Relaxed structures: InAlNSb

Biaxial strain was applied to InAlNSb in the (010) plane. Positive strain is tensile. Indices refer to the conventional cell of the ordered crystal (Cm). The atoms and the rest of the lattice relaxed, so that the only stress is the imposed one.

InAlNSb (Cm), unstable to distortion according to a learned potential, relaxed in PBEsol (our DFT code):
{"group": "Cm", "cell": {"a": 17.045, "b": 3.222, "c": 5.791, "beta": 100.44}, "sites": [["Al", "2a", 0.3132, 0.5, 0.2223], ["Al", "2a", 0.4585, 0, 0.0835], ["In", "2a", 0.3154, 0, 0.6276], ["In", "2a", 0.4939, 0.5, 0.5815], ["N", "2a", 0.4202, 0.5, 0.2008], ["N", "2a", 0.4458, 0, 0.7582], ["Sb", "2a", 0.1123, 0.5, 0.3545], ["Sb", "2a", 0.2008, 0, 0.9317]]}

InAlNSb (Cm), unstable to distortion according to a learned potential, relaxed in LDA (CP2K):
{"group": "Cm", "cell": {"a": 17.128, "b": 3.199, "c": 5.748, "beta": 100.61}, "sites": [["Al", "2a", 0.3147, 0.5, 0.223], ["Al", "2a", 0.4578, 0, 0.0837], ["In", "2a", 0.3157, 0, 0.625], ["In", "2a", 0.4934, 0.5, 0.582], ["N", "2a", 0.42, 0.5, 0.2014], ["N", "2a", 0.4449, 0, 0.7586], ["Sb", "2a", 0.1091, 0.5, 0.3546], ["Sb", "2a", 0.2044, 0, 0.9317]]}

InAlNSb (Cm), -2% biaxial strain in the (010) plane, relaxed in PBEsol (our DFT code):
{"group": "Cm", "cell": {"a": 16.696, "b": 3.268, "c": 5.674, "beta": 100.42}, "sites": [["Al", "2a", 0.3112, 0.5, 0.2188], ["Al", "2a", 0.4593, 0, 0.0855], ["In", "2a", 0.3139, 0, 0.6267], ["In", "2a", 0.496, 0.5, 0.5844], ["N", "2a", 0.4206, 0.5, 0.1991], ["N", "2a", 0.447, 0, 0.7559], ["Sb", "2a", 0.1162, 0.5, 0.3545], ["Sb", "2a", 0.1958, 0, 0.9352]]}

InAlNSb (Cm), -1% biaxial strain in the (010) plane, relaxed in PBEsol (our DFT code):
{"group": "Cm", "cell": {"a": 16.866, "b": 3.245, "c": 5.732, "beta": 100.42}, "sites": [["Al", "2a", 0.3122, 0.5, 0.2204], ["Al", "2a", 0.4589, 0, 0.0845], ["In", "2a", 0.3146, 0, 0.6272], ["In", "2a", 0.495, 0.5, 0.5829], ["N", "2a", 0.4204, 0.5, 0.2], ["N", "2a", 0.4463, 0, 0.757], ["Sb", "2a", 0.1143, 0.5, 0.3546], ["Sb", "2a", 0.1983, 0, 0.9334]]}

InAlNSb (Cm), +1% biaxial strain in the (010) plane, relaxed in PBEsol (our DFT code):
{"group": "Cm", "cell": {"a": 17.207, "b": 3.2, "c": 5.848, "beta": 100.42}, "sites": [["Al", "2a", 0.3142, 0.5, 0.2243], ["Al", "2a", 0.4581, 0, 0.0826], ["In", "2a", 0.3162, 0, 0.6281], ["In", "2a", 0.493, 0.5, 0.5802], ["N", "2a", 0.42, 0.5, 0.2014], ["N", "2a", 0.4453, 0, 0.7594], ["Sb", "2a", 0.1102, 0.5, 0.354], ["Sb", "2a", 0.203, 0, 0.9299]]}

InAlNSb (Cm), +2% biaxial strain in the (010) plane, relaxed in PBEsol (our DFT code) (doubtful: the k-mesh, or the interpolation on it, may be too coarse):
{"group": "Cm", "cell": {"a": 17.377, "b": 3.178, "c": 5.906, "beta": 100.42}, "sites": [["Al", "2a", 0.3153, 0.5, 0.2269], ["Al", "2a", 0.4577, 0, 0.0817], ["In", "2a", 0.3172, 0, 0.6288], ["In", "2a", 0.492, 0.5, 0.5789], ["N", "2a", 0.4197, 0.5, 0.2019], ["N", "2a", 0.4449, 0, 0.7607], ["Sb", "2a", 0.1079, 0.5, 0.353], ["Sb", "2a", 0.2053, 0, 0.9281]]}

InAlNSb (Cm), +2% biaxial strain in the (010) plane, relaxed in LDA (CP2K) (doubtful: the k-mesh, or the interpolation on it, may be too coarse):
{"group": "Cm", "cell": {"a": 17.472, "b": 3.155, "c": 5.863, "beta": 100.6}, "sites": [["Al", "2a", 0.3168, 0.5, 0.228], ["Al", "2a", 0.457, 0, 0.0822], ["In", "2a", 0.3177, 0, 0.6263], ["In", "2a", 0.4915, 0.5, 0.5794], ["N", "2a", 0.4195, 0.5, 0.2026], ["N", "2a", 0.4441, 0, 0.7612], ["Sb", "2a", 0.1049, 0.5, 0.3524], ["Sb", "2a", 0.2086, 0, 0.9279]]}

InAlNSb (Cm), +2% biaxial strain in the (010) plane, other dimensions held, relaxed in PBEsol (our DFT code):
{"group": "Cm", "cell": {"a": 17.377, "b": 3.223, "c": 5.906, "beta": 100.42}, "sites": [["Al", "2a", 0.3155, 0.5, 0.2251], ["Al", "2a", 0.4575, 0, 0.0814], ["In", "2a", 0.3169, 0, 0.6275], ["In", "2a", 0.4915, 0.5, 0.5793], ["N", "2a", 0.42, 0.5, 0.2], ["N", "2a", 0.445, 0, 0.7595], ["Sb", "2a", 0.1078, 0.5, 0.3549], ["Sb", "2a", 0.2057, 0, 0.9322]]}
